Relaxed structures from a DFT study of Nb on Ga's site in Ga2O3 (C2/m)

They can include metastable forms and reference structures, such as a clean host or a free molecule. Learned potentials proposed many of the starting structures, and made any amorphous part.

A periodic cell (Ga31NbO48, charge +2), relaxed in r2SCAN:
80
Lattice="7.5168 1.5199 -5.6385 -6.1282 7.5993 -0.0024 4.7396 7.5993 5.6432" pbc="T T T"
O 3.43 6.083 -5.309
Ga 5.222 3.06 -4.612
Ga 5.317 6.089 -4.604
O 7.25 3.1 -4.244
O 1.128 7.563 -4.248
Ga 2.162 5.98 -3.966
Nb 2.086 9.132 -3.98
O 4.903 7.623 -3.452
O 5.048 1.528 -3.44
O 4.953 4.567 -3.442
O 2.588 3.058 -2.242
O 2.564 6.094 -2.195
O 8.716 7.603 -2.182
O 2.587 9.125 -2.196
O 2.564 12.16 -2.189
Ga 5.424 4.561 -1.662
Ga -0.679 6.077 -1.656
Ga 5.416 7.599 -1.672
Ga 5.414 10.643 -1.676
Ga -0.701 9.122 -1.638
O 0.303 4.549 -1.374
O 6.419 6.085 -1.381
O 0.325 7.608 -1.395
O 6.414 9.122 -1.402
O 0.32 10.639 -1.406
O 6.422 12.156 -1.398
Ga 2.223 1.555 -1.13
Ga 2.21 4.554 -1.053
Ga 8.323 6.093 -1.033
Ga 8.316 9.121 -1.049
Ga 2.189 10.701 -0.952
Ga 2.192 7.549 -0.95
O 4.09 4.548 -0.355
O -2.039 6.098 -0.361
O 4.079 7.603 -0.361
O -2.052 9.102 -0.36
O 4.08 10.645 -0.359
O 10.236 9.12 -0.323
O 4.09 13.697 -0.332
O 2.034 3.025 0.333
O -4.08 7.596 0.347
O 2.031 9.129 0.335
O 8.131 10.631 0.34
O 2.036 6.056 0.365
O 8.128 7.613 0.354
O 2.029 12.185 0.373
Ga -2.119 7.598 1.037
Ga 3.922 9.121 1.042
Ga -2.211 10.633 1.047
Ga 3.835 15.19 1.034
Ga 3.919 6.063 1.054
Ga 3.917 12.17 1.067
O -0.299 4.603 1.384
O 5.809 6.066 1.392
O -0.254 7.616 1.364
O 5.81 9.105 1.38
O -0.304 10.622 1.354
O 5.825 12.15 1.361
Ga 6.797 10.619 1.643
Ga 0.77 3.16 1.681
Ga 0.727 6.104 1.693
Ga 6.796 7.586 1.655
Ga 0.729 9.137 1.682
Ga 0.674 12.148 1.655
O 3.538 4.544 2.212
O 3.54 7.595 2.192
O -2.625 9.091 2.186
O 3.567 10.636 2.205
O 3.582 13.7 2.216
O 1.206 9.112 3.444
O 1.199 12.128 3.411
O 1.173 15.197 3.426
Ga 4.018 7.593 3.954
Ga 4.038 10.628 3.98
Ga -2.099 12.16 3.983
O 5.038 9.102 4.305
O -1.09 13.683 4.299
Ga 0.842 13.636 4.513
Ga 0.811 10.627 4.577
O 2.706 10.629 5.3

A periodic cell (Ga31NbO48), relaxed in r2SCAN:
80
Lattice="7.5168 1.5199 -5.6385 -6.1282 7.5993 -0.0024 4.7396 7.5993 5.6432" pbc="T T T"
O 3.424 6.096 -5.32
Ga 5.279 3.028 -4.595
Ga 5.309 6.064 -4.616
O 7.15 2.95 -4.24
O 1.071 7.756 -4.238
Ga 8.211 4.442 -3.964
Ga 2.109 6.239 -3.969
Nb 2.518 9.181 -3.845
O 4.865 7.657 -3.478
O 4.85 1.534 -3.424
O 4.921 4.572 -3.439
O 2.579 3.068 -2.236
O 2.549 6.121 -2.171
O 8.7 7.601 -2.201
O 2.553 12.171 -2.172
O 2.666 9.135 -1.976
Ga 5.421 4.572 -1.674
Ga -0.64 6.093 -1.688
Ga 5.376 7.604 -1.687
Ga -0.676 9.148 -1.704
Ga 5.376 10.63 -1.685
O 0.316 4.563 -1.368
O 6.404 6.105 -1.399
O 0.318 7.635 -1.354
O 6.395 9.119 -1.418
O 0.317 10.662 -1.368
O 6.401 12.135 -1.425
Ga 2.241 1.536 -1.14
Ga 2.219 4.567 -1.055
Ga 8.309 9.12 -1.058
Ga 8.324 6.099 -1.041
Ga 2.195 7.577 -0.919
Ga 2.2 10.711 -0.927
O -1.978 6.052 -0.386
O -1.999 9.141 -0.377
O 10.187 9.126 -0.37
O 4.1 4.564 -0.349
O 4.103 7.597 -0.31
O 4.108 10.683 -0.311
O 4.092 13.697 -0.343
O -3.965 7.583 0.171
O 2.027 3.04 0.326
O 8.15 7.606 0.325
O 8.14 10.652 0.332
O 2.04 6.075 0.388
O 2.037 9.144 0.43
O 2.03 12.186 0.392
Ga -2.084 7.584 0.924
Ga -2.247 10.631 1.032
Ga 3.921 15.249 1.039
Ga 3.932 6.078 1.071
Ga 3.938 9.139 1.084
Ga 3.964 12.205 1.069
O -0.298 4.498 1.4
O 5.829 6.077 1.376
O -0.257 7.568 1.387
O 5.844 9.161 1.368
O -0.339 10.609 1.386
O 5.876 12.268 1.379
Ga 6.815 7.618 1.616
Ga 6.817 10.71 1.641
Ga 0.704 6.011 1.682
Ga 0.695 9.114 1.7
Ga 0.661 12.14 1.657
O 3.554 4.546 2.208
O 3.589 7.606 2.228
O -2.694 9.025 2.167
O 3.608 10.675 2.222
O 3.588 13.72 2.204
O 1.182 12.128 3.413
O 1.19 15.191 3.366
O 1.177 9.124 3.45
Ga 4.047 7.596 4.011
Ga 4.048 10.643 4.002
Ga -2.103 12.154 3.984
O 5.056 9.12 4.276
O -1.08 13.664 4.262
Ga 0.852 13.657 4.512
Ga 0.795 10.633 4.604
O 2.701 10.637 5.29

A periodic cell (Ga31NbO48, atomic moments summing to 1.6 μB), relaxed in r2SCAN:
80
Lattice="7.5168 1.5199 -5.6385 -6.1282 7.5993 -0.0024 4.7396 7.5993 5.6432" pbc="T T T"
O 3.41 6.075 -5.318
Ga 5.313 3.036 -4.601
Ga 5.28 6.074 -4.611
O 7.255 3.001 -4.226
O 1.144 7.686 -4.232
Ga 8.207 4.592 -3.967
Ga 2.099 6.095 -3.973
Nb 2.427 9.151 -3.879
O 4.788 7.658 -3.476
O 4.946 1.532 -3.437
O 4.949 4.559 -3.442
O 2.586 3.06 -2.239
O 2.549 6.109 -2.187
O 8.717 7.604 -2.189
O 2.551 12.162 -2.187
O 2.615 9.128 -2.021
Ga 5.414 4.573 -1.663
Ga -0.663 6.081 -1.673
Ga 5.368 7.605 -1.693
Ga -0.681 9.141 -1.679
Ga 5.368 10.622 -1.694
O 0.309 4.552 -1.372
O 6.406 6.107 -1.403
O 0.308 7.619 -1.353
O 6.398 9.114 -1.43
O 0.311 10.66 -1.369
O 6.407 12.122 -1.429
Ga 2.233 1.532 -1.152
Ga 2.209 4.557 -1.059
Ga 8.327 6.098 -1.039
Ga 8.316 9.116 -1.04
Ga 2.18 7.562 -0.922
Ga 2.185 10.704 -0.926
O 4.081 4.555 -0.351
O -2.012 6.058 -0.377
O -2.024 9.13 -0.374
O 4.082 7.592 -0.327
O 10.229 9.121 -0.34
O 4.086 10.664 -0.328
O 4.101 13.692 -0.338
O -4.012 7.584 0.18
O 2.007 3.031 0.33
O 8.162 7.605 0.335
O 8.158 10.633 0.341
O 2.023 6.061 0.378
O 2.022 9.133 0.411
O 2.022 12.19 0.382
Ga -2.119 7.59 0.945
Ga -2.258 10.627 1.036
Ga 3.934 15.227 1.036
Ga 3.919 6.067 1.065
Ga 3.923 9.126 1.073
Ga 3.937 12.183 1.065
O -0.336 4.581 1.4
O 5.816 6.062 1.374
O -0.289 7.593 1.398
O 5.828 9.125 1.361
O -0.351 10.604 1.386
O 5.844 12.183 1.362
Ga 6.813 7.592 1.614
Ga 6.82 10.65 1.637
Ga 0.706 6.067 1.696
Ga 0.697 9.121 1.708
Ga 0.656 12.13 1.656
O 3.533 4.539 2.206
O 3.564 7.593 2.215
O -2.751 9.035 2.165
O 3.58 10.656 2.214
O 3.61 13.713 2.202
O 1.194 12.113 3.411
O 1.202 15.186 3.366
O 1.199 9.108 3.457
Ga 4.044 7.584 3.986
Ga 4.041 10.631 3.988
Ga -2.099 12.141 3.976
O 5.052 9.108 4.266
O -1.079 13.656 4.258
Ga 0.846 13.646 4.494
Ga 0.8 10.617 4.599
O 2.712 10.627 5.302

A periodic cell (Ga31NbO48, charge +1, atomic moments summing to 0.8 μB), relaxed in r2SCAN:
80
Lattice="7.5168 1.5199 -5.6385 -6.1282 7.5993 -0.0024 4.7396 7.5993 5.6432" pbc="T T T"
O 3.417 6.085 -5.31
Ga 5.317 3.044 -4.6
Ga 5.291 6.081 -4.614
O 7.259 3.009 -4.224
O 1.15 7.693 -4.229
Ga 8.209 4.597 -3.965
Ga 2.104 6.104 -3.969
Nb 2.431 9.159 -3.876
O 4.804 7.664 -3.473
O 4.951 1.54 -3.433
O 4.958 4.569 -3.441
O 2.586 3.067 -2.235
O 2.552 6.117 -2.183
O 8.716 7.611 -2.189
O 2.554 12.17 -2.186
O 2.619 9.136 -2.018
Ga 5.421 4.579 -1.664
Ga -0.651 6.087 -1.674
Ga 5.375 7.611 -1.69
Ga -0.673 9.149 -1.677
Ga 5.376 10.629 -1.689
O 0.315 4.558 -1.367
O 6.408 6.113 -1.403
O 0.312 7.627 -1.35
O 6.4 9.121 -1.424
O 0.316 10.668 -1.367
O 6.408 12.13 -1.425
Ga 2.237 1.538 -1.15
Ga 2.215 4.565 -1.053
Ga 8.329 6.106 -1.038
Ga 8.32 9.123 -1.037
Ga 2.185 7.571 -0.917
Ga 2.19 10.711 -0.923
O 4.087 4.562 -0.354
O -2.003 6.065 -0.38
O -2.018 9.14 -0.375
O 4.089 7.598 -0.327
O 10.231 9.128 -0.341
O 4.091 10.673 -0.328
O 4.103 13.698 -0.341
O -4 7.591 0.186
O 2.016 3.037 0.341
O 8.167 7.611 0.337
O 8.163 10.642 0.347
O 2.031 6.07 0.384
O 2.03 9.141 0.417
O 2.028 12.196 0.386
Ga -2.11 7.596 0.942
Ga -2.247 10.635 1.037
Ga 3.938 15.234 1.038
Ga 3.927 6.076 1.066
Ga 3.93 9.133 1.075
Ga 3.946 12.19 1.064
O -0.326 4.587 1.398
O 5.825 6.07 1.371
O -0.282 7.602 1.396
O 5.835 9.134 1.361
O -0.341 10.613 1.386
O 5.853 12.193 1.364
Ga 6.817 7.601 1.615
Ga 6.823 10.658 1.64
Ga 0.709 6.076 1.696
Ga 0.702 9.129 1.71
Ga 0.66 12.139 1.658
O 3.545 4.547 2.207
O 3.576 7.601 2.218
O -2.736 9.042 2.17
O 3.59 10.665 2.216
O 3.617 13.719 2.203
O 1.19 12.12 3.414
O 1.201 15.192 3.368
O 1.196 9.115 3.46
Ga 4.051 7.592 3.99
Ga 4.048 10.638 3.99
Ga -2.094 12.149 3.978
O 5.054 9.116 4.274
O -1.077 13.663 4.266
Ga 0.85 13.653 4.497
Ga 0.801 10.623 4.603
O 2.715 10.636 5.299

A periodic cell (Ga31NbO48, charge +2), relaxed in r2SCAN:
80
Lattice="7.5168 1.5199 -5.6385 -6.1282 7.5993 -0.0024 4.7396 7.5993 5.6432" pbc="T T T"
O 3.454 6.118 -5.285
Ga 5.284 3.015 -4.607
Ga 5.328 5.983 -4.635
O 7.191 3.05 -4.281
O 1.061 7.578 -4.272
Ga 8.209 4.554 -3.983
Ga 2.084 6.073 -3.997
Ga 1.989 9.113 -3.964
O 4.924 1.504 -3.443
O 4.935 4.54 -3.446
O 5.005 7.589 -3.39
O 2.585 3.05 -2.209
O 2.583 6.094 -2.227
O 8.691 7.593 -2.198
O 2.588 9.119 -2.229
O 2.581 12.144 -2.221
Ga 5.427 4.532 -1.68
Ga -0.681 6.071 -1.691
Ga -0.696 9.103 -1.691
Ga 5.47 7.566 -1.537
Ga 5.467 10.67 -1.533
O 0.301 4.553 -1.369
O 6.439 6.043 -1.396
O 0.296 7.593 -1.359
O 6.434 9.117 -1.438
O 0.292 10.617 -1.382
O 6.435 12.196 -1.384
Ga 2.179 1.551 -1.082
Ga 2.213 4.578 -1.075
Ga 2.211 7.602 -1.067
Ga 2.205 10.636 -1.057
Ga 8.341 6.059 -1.042
Ga 8.343 9.114 -1.038
O 4.097 4.571 -0.367
O -2.023 6.113 -0.348
O 4.088 7.604 -0.338
O -2.027 9.082 -0.345
O 10.211 9.113 -0.348
O 4.085 10.633 -0.335
O 4.08 13.669 -0.349
O 2.046 6.076 0.331
O 8.143 7.596 0.345
O 2.042 9.114 0.328
O 8.146 10.647 0.334
O 2.026 12.145 0.341
O 2.062 3.006 0.365
O -4.106 7.599 0.408
Ga -2.194 10.735 1.011
Ga 3.897 15.183 1.035
Ga 3.927 6.101 1.051
Nb -2.205 7.599 1.146
Ga 3.923 9.123 1.065
Ga 3.902 12.156 1.057
O -0.302 4.569 1.367
O 5.829 6.093 1.378
O -0.26 7.596 1.368
O 5.838 9.12 1.361
O -0.313 10.634 1.376
O 5.822 12.156 1.368
Ga 0.697 12.169 1.648
Ga 0.781 6.034 1.67
Ga 6.841 7.605 1.684
Ga 0.772 9.168 1.659
Ga 6.831 10.644 1.664
O 3.541 4.583 2.204
O 3.533 7.605 2.206
O 3.537 10.634 2.208
O 3.527 13.673 2.206
O -2.514 9.125 2.252
O 1.168 9.109 3.429
O 1.184 12.153 3.421
O 1.167 15.203 3.469
Ga 4.018 7.606 3.976
Ga 4.042 10.636 3.967
Ga -2.116 12.18 3.978
O 5.032 9.117 4.269
O -1.106 13.69 4.273
Ga 0.789 13.65 4.548
Ga 0.824 10.637 4.573
O 2.7 10.629 5.268

A periodic cell (Ga31NbO48), relaxed in r2SCAN:
80
Lattice="7.5168 1.5199 -5.6385 -6.1282 7.5993 -0.0024 4.7396 7.5993 5.6432" pbc="T T T"
O 3.414 6.07 -5.303
Ga 5.293 3.003 -4.6
Ga 5.329 5.981 -4.618
O 7.201 3.037 -4.269
O 1.064 7.581 -4.264
Ga 8.23 4.541 -3.98
Ga 2.087 6.071 -3.993
Ga 2.026 9.107 -3.962
O 4.925 1.496 -3.434
O 4.933 4.51 -3.439
O 4.97 7.49 -3.404
O 2.576 3.059 -2.22
O 2.564 6.091 -2.219
O 8.696 7.596 -2.191
O 2.579 9.114 -2.212
O 2.58 12.146 -2.208
Ga 5.43 4.541 -1.674
Ga -0.711 6.066 -1.672
Ga -0.716 9.114 -1.668
Ga 5.444 7.575 -1.615
Ga 5.429 10.656 -1.618
O 0.297 4.556 -1.389
O 6.436 6.056 -1.374
O 0.28 7.593 -1.373
O 6.422 9.118 -1.409
O 0.3 10.622 -1.387
O 6.422 12.175 -1.382
Ga 2.203 1.562 -1.068
Ga 2.205 4.577 -1.067
Ga 2.199 7.6 -1.06
Ga 2.205 10.635 -1.054
Ga 8.339 6.065 -1.044
Ga 8.33 9.113 -1.036
O 4.099 4.603 -0.361
O 4.088 13.673 -0.35
O -2.036 5.978 -0.347
O 4.097 7.61 -0.347
O 10.217 9.106 -0.347
O -2.037 9.219 -0.345
O 4.092 10.633 -0.341
O 2.031 3.048 0.336
O 2.042 6.09 0.331
O 2.043 9.118 0.334
O 8.148 10.63 0.339
O 2.036 12.152 0.339
O -4.115 7.598 0.376
O 8.153 7.595 0.351
Ga 3.935 6.117 1.041
Ga -2.189 10.745 1.022
Ga 3.904 15.179 1.046
Nb -2.202 7.596 1.107
Ga 3.931 9.126 1.05
Ga 3.91 12.153 1.053
O -0.275 4.549 1.384
O 5.838 6.099 1.389
O -0.242 7.598 1.371
O 5.836 9.117 1.375
O -0.278 10.652 1.377
O 5.814 12.156 1.374
Ga 0.769 6.039 1.673
Ga 6.85 7.609 1.69
Ga 0.761 9.16 1.667
Ga 6.825 10.646 1.656
Ga 0.712 12.177 1.653
O 3.545 4.618 2.206
O 3.542 7.617 2.207
O -2.55 9.227 2.228
O 3.544 10.632 2.207
O 3.527 13.667 2.208
O 1.174 9.109 3.439
O 1.186 12.147 3.424
O 1.195 15.204 3.471
Ga 4.031 7.603 3.979
Ga 4.04 10.632 3.976
Ga -2.101 12.175 3.975
O 5.045 9.117 4.259
O -1.089 13.687 4.266
Ga 0.811 10.632 4.583
Ga 0.811 13.646 4.571
O 2.7 10.6 5.279

A periodic cell (Ga31NbO48, atomic moments summing to 1.6 μB), relaxed in r2SCAN:
80
Lattice="7.5168 1.5199 -5.6385 -6.1282 7.5993 -0.0024 4.7396 7.5993 5.6432" pbc="T T T"
O 3.421 6.079 -5.294
Ga 5.291 3.014 -4.604
Ga 5.32 5.997 -4.611
O 7.201 3.042 -4.276
O 1.067 7.582 -4.268
Ga 8.22 4.551 -3.978
Ga 2.083 6.07 -3.991
Ga 2.023 9.111 -3.97
O 4.926 1.504 -3.444
O 4.936 4.524 -3.437
O 4.976 7.507 -3.393
O 2.578 3.058 -2.218
O 2.568 6.09 -2.219
O 8.697 7.595 -2.191
O 2.584 9.115 -2.221
O 2.582 12.148 -2.211
Ga 5.429 4.54 -1.669
Ga -0.702 6.061 -1.686
Ga -0.71 9.118 -1.683
Ga 5.441 7.568 -1.596
Ga 5.432 10.665 -1.597
O 0.302 4.551 -1.383
O 6.438 6.051 -1.37
O 0.279 7.593 -1.371
O 6.42 9.118 -1.425
O 0.305 10.624 -1.391
O 6.43 12.184 -1.372
Ga 2.197 1.559 -1.072
Ga 2.211 4.574 -1.062
Ga 2.201 7.6 -1.061
Ga 2.209 10.636 -1.054
Ga 8.34 6.066 -1.041
Ga 8.327 9.114 -1.038
O 4.1 4.586 -0.356
O -2.03 5.988 -0.358
O -2.033 9.209 -0.356
O 4.089 7.605 -0.337
O 10.214 9.11 -0.348
O 4.088 10.633 -0.331
O 4.088 13.673 -0.348
O 2.034 3.041 0.345
O 2.042 6.082 0.331
O 8.151 7.598 0.348
O 2.041 9.118 0.328
O 8.147 10.634 0.339
O 2.031 12.151 0.341
O -4.12 7.599 0.367
Ga 3.932 6.105 1.043
Ga -2.2 10.72 1.031
Ga 3.904 15.185 1.036
Nb -2.18 7.597 1.083
Ga 3.927 9.122 1.055
Ga 3.906 12.152 1.052
O -0.289 4.557 1.382
O 5.833 6.098 1.396
O -0.221 7.601 1.352
O 5.836 9.115 1.376
O -0.293 10.65 1.377
O 5.813 12.155 1.377
Ga 0.775 6.035 1.674
Ga 6.853 7.606 1.689
Ga 0.769 9.172 1.668
Ga 6.825 10.644 1.658
Ga 0.707 12.175 1.654
O 3.541 4.6 2.206
O 3.536 7.609 2.205
O -2.544 9.208 2.245
O 3.538 10.631 2.21
O 3.528 13.672 2.2
O 1.176 9.11 3.44
O 1.187 12.146 3.426
O 1.2 15.203 3.471
Ga 4.024 7.602 3.976
Ga 4.037 10.632 3.976
Ga -2.104 12.173 3.977
O 5.041 9.114 4.26
O -1.094 13.688 4.267
Ga 0.816 10.633 4.587
Ga 0.805 13.646 4.567
O 2.702 10.61 5.284

A periodic cell (Ga31NbO48, charge +1, atomic moments summing to 0.8 μB), relaxed in r2SCAN:
80
Lattice="7.5168 1.5199 -5.6385 -6.1282 7.5993 -0.0024 4.7396 7.5993 5.6432" pbc="T T T"
O 3.422 6.075 -5.291
Ga 5.292 3.009 -4.606
Ga 5.323 5.993 -4.613
O 7.202 3.039 -4.277
O 1.069 7.578 -4.269
Ga 8.219 4.546 -3.978
Ga 2.082 6.066 -3.99
Ga 2.017 9.107 -3.967
O 4.932 1.499 -3.443
O 4.94 4.52 -3.439
O 4.979 7.502 -3.392
O 2.575 3.051 -2.217
O 2.562 6.085 -2.218
O 8.693 7.589 -2.19
O 2.579 9.109 -2.22
O 2.576 12.143 -2.211
Ga 5.431 4.535 -1.67
Ga -0.698 6.055 -1.685
Ga -0.707 9.114 -1.684
Ga 5.442 7.562 -1.595
Ga 5.434 10.659 -1.597
O 0.301 4.545 -1.378
O 6.436 6.046 -1.368
O 0.275 7.589 -1.364
O 6.416 9.112 -1.421
O 0.303 10.62 -1.388
O 6.428 12.176 -1.369
Ga 2.196 1.552 -1.07
Ga 2.211 4.568 -1.062
Ga 2.199 7.594 -1.058
Ga 2.208 10.632 -1.053
Ga 8.337 6.06 -1.038
Ga 8.324 9.107 -1.036
O 4.099 4.58 -0.359
O -2.031 5.987 -0.361
O 10.213 9.105 -0.352
O -2.032 9.199 -0.359
O 4.087 13.668 -0.351
O 4.087 7.6 -0.34
O 4.088 10.628 -0.335
O 2.035 3.034 0.35
O 2.045 6.077 0.336
O 2.043 9.113 0.333
O 8.148 10.627 0.342
O 2.033 12.146 0.346
O -4.12 7.594 0.377
O 8.152 7.592 0.353
Ga 3.935 6.099 1.044
Ga -2.198 10.715 1.029
Ga 3.906 15.18 1.037
Nb -2.178 7.591 1.08
Ga 3.93 9.118 1.055
Ga 3.909 12.148 1.052
O -0.286 4.553 1.38
O 5.837 6.091 1.393
O -0.223 7.593 1.366
O 5.84 9.11 1.374
O -0.29 10.643 1.375
O 5.817 12.151 1.376
Ga 0.776 6.028 1.676
Ga 6.849 7.601 1.69
Ga 0.767 9.164 1.668
Ga 6.824 10.64 1.659
Ga 0.706 12.168 1.655
O 3.547 4.593 2.206
O 3.544 7.603 2.207
O -2.539 9.201 2.244
O 3.545 10.627 2.209
O 3.534 13.667 2.201
O 1.17 9.104 3.439
O 1.181 12.141 3.427
O 1.192 15.196 3.471
Ga 4.028 7.596 3.978
Ga 4.04 10.627 3.976
Ga -2.101 12.165 3.977
O 5.04 9.109 4.263
O -1.097 13.68 4.27
Ga 0.814 10.627 4.589
Ga 0.802 13.64 4.569
O 2.7 10.606 5.28

A periodic cell (Ga63NbO96, charge +2), relaxed in r2SCAN:
160
Lattice="0 -12.1589 0 10.8679 0 5.6456 -2.7772 -6.0795 11.2817" pbc="T T T"
O -0.305 -10.619 1.367
O -0.284 -7.597 1.37
O -0.284 -4.555 1.37
O -0.305 -1.534 1.366
Ga 0.606 -12.156 1.7
Ga 0.704 -9.11 1.67
Ga 0.707 -6.075 1.665
Ga 0.704 -3.042 1.67
O 3.562 -7.593 2.213
O 3.563 -4.56 2.212
O 3.617 -10.641 2.261
O 3.616 -1.513 2.26
O 1.214 -12.158 3.428
O 1.208 -9.132 3.433
O 1.195 -6.078 3.436
O 1.208 -3.024 3.434
Ga 4.037 -7.583 3.991
Ga 4.036 -4.569 3.989
Ga 4.074 -10.612 4.116
Ga 4.072 -1.54 4.115
O 5.05 -12.156 4.212
O 5.05 -9.098 4.263
O 5.044 -6.076 4.265
O 5.048 -3.054 4.262
Ga 0.81 -13.676 4.6
Ga 6.964 -12.156 4.621
Ga 0.811 -10.64 4.599
Ga 6.96 -9.103 4.608
Ga 0.827 -7.601 4.593
Ga 6.956 -6.077 4.599
Ga 0.826 -4.556 4.593
Ga 6.958 -3.051 4.61
O 2.695 -13.671 5.314
O 8.833 -12.158 5.299
O 2.696 -10.641 5.314
O 8.83 -9.119 5.295
O 2.71 -7.601 5.296
O 8.837 -6.078 5.293
O 2.71 -4.553 5.295
O 8.828 -3.037 5.295
O 0.644 -12.157 5.992
O 6.762 -10.638 5.993
O 0.653 -9.121 5.99
O 6.78 -7.596 5.995
O 0.658 -6.078 5.996
O 6.78 -4.559 5.995
O 0.652 -3.034 5.991
O 6.761 -1.516 5.994
Ga 2.515 -12.157 6.719
Ga 8.649 -10.63 6.698
Ga 2.525 -9.111 6.703
Ga 8.667 -7.595 6.697
Ga 2.538 -6.077 6.681
Ga 8.668 -4.562 6.697
Ga 2.525 -3.044 6.702
Ga 8.647 -1.526 6.699
O -1.687 -13.678 7.019
O 4.439 -12.153 6.994
O -1.688 -10.631 7.019
O 4.438 -9.117 7.019
O -1.668 -7.59 7.04
O 4.44 -6.075 7.028
O -1.667 -4.562 7.04
O 4.438 -3.033 7.02
Ga -0.682 -15.19 7.295
Ga 5.437 -13.672 7.32
Ga -0.698 -12.154 7.295
Ga 5.438 -10.634 7.32
Ga -0.682 -9.119 7.294
Ga 5.445 -7.595 7.299
Ga -0.661 -6.075 7.312
Ga 5.444 -4.553 7.3
O 8.308 -12.158 7.849
O 2.164 -13.682 7.858
O 2.164 -10.633 7.858
O 8.296 -9.115 7.851
O 2.159 -7.589 7.854
O 8.313 -6.079 7.854
O 2.158 -4.566 7.853
O 8.295 -3.043 7.852
O -0.193 -15.19 9.076
O 5.918 -13.674 9.085
O -0.204 -12.157 9.067
O 5.918 -10.642 9.086
O -0.194 -9.125 9.075
O 5.913 -7.601 9.077
O -0.22 -6.079 9.117
O 5.914 -4.554 9.077
Ga 2.669 -13.679 9.618
Ga 8.764 -12.161 9.63
Ga 2.669 -10.642 9.617
Ga 8.784 -9.123 9.622
Ga 2.686 -7.597 9.599
Ga 8.802 -6.082 9.622
Ga 2.685 -4.561 9.598
Ga 8.784 -3.041 9.622
O 3.648 -15.201 9.932
O 9.781 -13.674 9.9
O 3.654 -12.16 9.912
O 9.782 -10.647 9.9
O 3.647 -9.117 9.931
O 9.791 -7.608 9.911
O 9.791 -4.555 9.911
O 3.655 -6.078 9.951
Ga -0.601 -16.685 10.196
Ga 5.573 -15.194 10.235
Ga -0.573 -13.666 10.219
Ga 5.562 -12.159 10.248
Ga -0.574 -10.649 10.218
Ga 5.572 -9.122 10.236
Ga -0.602 -7.632 10.195
Ga 5.585 -6.078 10.223
O 1.335 -16.759 10.94
O 7.454 -15.2 10.936
O 1.321 -13.672 10.924
O 7.439 -12.159 10.943
O 1.321 -10.642 10.922
O 7.453 -9.117 10.936
O 1.335 -7.557 10.941
O 7.462 -6.079 10.931
O 5.382 -13.685 11.643
O -0.732 -12.157 11.629
O 5.382 -10.631 11.642
O 5.405 -7.592 11.631
O 5.405 -4.564 11.63
O -0.702 -15.235 11.655
O -0.702 -9.079 11.654
O -0.742 -6.077 11.709
Ga 1.169 -15.107 12.297
Ga 7.271 -13.68 12.338
Ga 1.142 -12.156 12.331
Ga 7.271 -10.636 12.338
Ga 1.171 -9.206 12.293
Ga 7.301 -7.597 12.327
Ga 7.301 -4.561 12.327
Nb 1.152 -6.077 12.429
O 3.048 -15.213 12.673
O 3.047 -12.155 12.657
O 3.049 -9.097 12.671
O 3.091 -6.076 12.671
Ga 4.056 -13.668 12.949
Ga 4.055 -10.642 12.949
Ga 4.141 -16.673 12.96
Ga 4.142 -7.638 12.964
O 6.907 -15.209 13.491
O 6.914 -12.158 13.497
O 6.905 -9.107 13.491
O 6.909 -6.079 13.487
O 4.526 -16.721 14.733
O 4.531 -13.678 14.717
O 4.53 -10.634 14.717
O 4.526 -7.592 14.735
Ga 7.379 -15.198 15.264
Ga 7.394 -12.161 15.269
Ga 7.378 -9.124 15.264
Ga 7.375 -6.081 15.26
O 8.38 -16.722 15.565
O 8.395 -13.687 15.557
O 8.394 -10.634 15.557
O 8.38 -7.599 15.565
